Ta3W3Mo2 (Immm)

The starting structure is a calculated one from the Alexandria database (agm005574377).

We optimised the atoms and lattice with plane-wave r2SCAN in our DFT code, keeping the symmetry. For comparison we relaxed it with PBEsol (our DFT code) and the machine-learned potential PET-OMat-S.

Computing times, on virtual CPUs of a shared AMD EPYC server
Method | k-points | One run
r2SCAN (our DFT code) | 12×12×12 | 89 s on 2 CPUs
r2SCAN (VASP) | 12×12×12 | not given
PBEsol (our DFT code) | 12×12×12 | 2.2 min on 1 CPU
r2SCAN+D3(BJ)-ATM+SOC (our DFT code) | 12×12×12 | 91 s on 6 CPUs
HSE06 (our DFT code) | 10×10×10 | 2.3 min on 16 CPUs
HISS (our DFT code) | 10×10×10 | 2.2 min on 16 CPUs
PET-OMat-S | n/a | under 1 s on 1 CPU
One run is the wall time to compute the 8-atom cell from scratch, at fixed geometry with those k-points, plus any analysis of its bands, orbitals and charges, which differs between methods.

The density of states is a broadened average over interpolated bands, and can be 20% or more from the value at the Fermi level itself. The k-mesh alone can make changes of about 3% in the density of states, so its trend here is hardly resolved.

{"space_group": "Immm (No. 71)", "abc_angstrom": [3.206, 4.552, 18.095], "angles": [90, 90, 90], "sites": [["Mo", "4i", 0, 0, 0.2479], ["Ta", "2a", 0, 0, 0], ["Ta", "4j", 0, 0.5, 0.1254], ["W", "2c", 0, 0, 0.5], ["W", "4j", 0.5, 0, 0.1285]]}

Property | r2SCAN | PBEsol | PET-OMat-S
Formation energy (eV/atom) | −0.121 | −0.119 | −0.110
Volume per atom (Å³) | 16.50 | 16.22 | 16.76
Bulk modulus (GPa) | n/a | 268 | 243
Density of states at E_F (states/eV per atom) | 0.47 | 0.47 | n/a
Shear modulus (GPa) | n/a | 116 | 88
Debye temperature from elasticity (K) | n/a | 349 | 306
Highest phonon at Γ (cm⁻¹) | n/a | 242 | 239

It has no band gap in r2SCAN, and the states at the Fermi level are mainly W d and Ta d. It has none in HSE06 or HISS either.

At 0 K, PBEsol finds no imaginary vibration at the zone centre.